Crystal record: KGdMo2O8 (P-1)

The starting structure is Materials Project mp-1190148.

VASP relaxed the atoms and the lattice in PBE+U, with PBE PAW potentials (O, K_sv, Mo_pv, Gd), a 520 eV cutoff, Gaussian smearing of 0.05 eV, U = 4.38 eV on Mo d, U = 6 eV on Gd f and 5×4×2 k-points along the computed cell's own vectors. The spins are collinear and spin–orbit coupling is left out, so no moment has an orbital part. An atom's moment is the part within a sphere round it, so the atoms' moments needn't add up to the cell's. In a test, a search of spin orders like the one below ended with antiparallel spins for three in four known antiferromagnets, and with parallel ones for seven in eight ferromagnets.

Computing times, on virtual CPUs of a shared server
Method | k-points | Work | Runs | Total CPU time
PBE+U (VASP) | 5×4×2 | 1 cell of 24 atoms, relaxed | 3 | 7.2 h
A total includes any relaxation, mostly from another method's geometry, and further runs for band edges, spin states, other properties or references, whose cells and meshes can differ.

The PBE+U formation energy is against the pure elements, each relaxed by the same method but with no U on Mo. It includes the fitted corrections of Wang et al. (2021) that the Materials Project uses: −0.687 eV for each O and −3.202 eV for each Mo. In a test on known compounds, such values lay typically 0.05 eV per atom from measured enthalpies, and over 0.18 in one case of ten. It doesn't show whether the crystal is stable against other compounds.

Net spin moment of the 24-atom cell: PBE+U gives 14.00 μB
Formation energy: PBE+U gives −2.585 eV/atom
Volume: PBE+U gives 15.13 Å³ per atom

In PBE+U the state given has parallel spins, and a gap at the computed k-points. Its spins started with sizes of 1 μB on Mo and 7 μB on Gd. The crystal was first relaxed from a start with parallel spins, and one other pattern of signs was then tried at that geometry. The first state is the one given. The other had antiparallel spins that cancel, and lay within 1 meV per atom of Gd of it, above or below. So small a difference leaves the true order open. The relaxation kept the symmetry of the atoms and their starting spins. Any distortions of under 0.02 Å were then averaged out.

The crystal is triclinic (P-1). Its 24-atom cell in JSON:
{"lattice_angstrom": [[5.3618, 0.01, 0.0197], [-2.6679, 6.502, -0.0243], [-2.4296, -1.9234, 10.4055]], "species": ["O", "O", "O", "O", "O", "O", "O", "O", "O", "O", "O", "O", "O", "O", "O", "O", "K", "K", "Mo", "Mo", "Mo", "Mo", "Gd", "Gd"], "fractional": [[0.7801, 0.5849, 0.6833], [0.2199, 0.4151, 0.3167], [0.2741, 0.8091, 0.9163], [0.7259, 0.1909, 0.0837], [0.7133, 0.5177, 0.9295], [0.2867, 0.4823, 0.0705], [0.0586, 0.3587, 0.811], [0.9414, 0.6413, 0.189], [0.4272, 0.1206, 0.7519], [0.5728, 0.8794, 0.2481], [0.8291, 0.9413, 0.8712], [0.1709, 0.0587, 0.1288], [0.3092, 0.6977, 0.656], [0.6908, 0.3023, 0.344], [0.7518, 0.0044, 0.6007], [0.2482, 0.9956, 0.3993], [0.1956, 0.3037, 0.5581], [0.8044, 0.6963, 0.4419], [0.9604, 0.5706, 0.8315], [0.0396, 0.4294, 0.1685], [0.5818, 0.9403, 0.7188], [0.4182, 0.0597, 0.2812], [0.307, 0.1852, 0.9395], [0.693, 0.8148, 0.0605]]}

Spin moments in μB, in the same order of atoms:
PBE+U: 0.00 0.00 −0.01 −0.01 −0.01 −0.01 0.00 0.00 −0.01 −0.01 −0.01 −0.01 0.00 0.00 0.00 0.00 0.00 0.00 0.00 0.00 0.00 0.00 6.84 6.84